Relaxed structures: IrGa3

The amount of Mn in IrGa3 was varied, by putting it in place of one Ir atom in cells of 32 and 16 atoms. In each cell the atoms and the lattice relaxed.

IrGa3 (P42/mnm), relaxed in SCAN (GPAW):
{"group": "P4_2/mnm", "cell": {"a": 6.475, "c": 6.54}, "sites": [["Ga", "4c", 0, 0.5, 0], ["Ga", "8j", 0.1382, 0.1382, 0.2417], ["Ir", "4f", 0.1606, 0.8394, 0.5]]}

Mn substituting for Ir in IrGa3 (P42/mnm), 12.5% Mn, relaxed in PBEsol (GPAW):
{"group": "Imm2", "cell": {"a": 9.129, "b": 13.28, "c": 9.164}, "sites": [["Ga", "4c", 0.2369, 0, 0.2648], ["Ga", "4c", 0.2469, 0, 0.7414], ["Ga", "4d", 0, 0.1292, 0.341], ["Ga", "4d", 0, 0.1343, 0.6537], ["Ga", "4d", 0, 0.3695, 0.3442], ["Ga", "4d", 0, 0.3871, 0.6293], ["Ga", "8e", 0.1449, 0.3754, 0.9977], ["Ga", "8e", 0.1528, 0.1144, 0.0138], ["Ga", "8e", 0.2332, 0.2505, 0.7545], ["Ir", "2a", 0, 0, 0.8401], ["Ir", "2b", 0, 0.5, 0.158], ["Ir", "2b", 0, 0.5, 0.8398], ["Ir", "8e", 0.16, 0.2511, 0.4975], ["Mn", "2a", 0, 0, 0.159]]}

Mn substituting for Ir in IrGa3 (P42/mnm), 25% Mn, relaxed in PBEsol (GPAW):
{"group": "Amm2", "cell": {"a": 6.621, "b": 8.974, "c": 9.223}, "sites": [["Ga", "4c", 0.2412, 0, 0.3355], ["Ga", "4c", 0.2555, 0, 0.6379], ["Ga", "4d", 0, 0.2193, 0.7562], ["Ga", "4e", 0.5, 0.2385, 0.2574], ["Ga", "8f", 0.271, 0.1535, 0.0114], ["Ir", "2b", 0.5, 0, 0.8402], ["Ir", "4d", 0, 0.1618, 0.4933], ["Mn", "2b", 0.5, 0, 0.1536]]}

Mn substituting for Ir in IrGa3 (P42/mnm), 25% Mn, relaxed in SCAN (GPAW):
{"group": "Amm2", "cell": {"a": 6.633, "b": 8.931, "c": 9.125}, "sites": [["Ga", "4c", 0.2362, 0, 0.3345], ["Ga", "4c", 0.2398, 0, 0.645], ["Ga", "4d", 0, 0.2074, 0.7598], ["Ga", "4e", 0.5, 0.2401, 0.2544], ["Ga", "8f", 0.2697, 0.1523, 0.0102], ["Ir", "2b", 0.5, 0, 0.8358], ["Ir", "4d", 0, 0.1647, 0.4909], ["Mn", "2b", 0.5, 0, 0.1544]]}
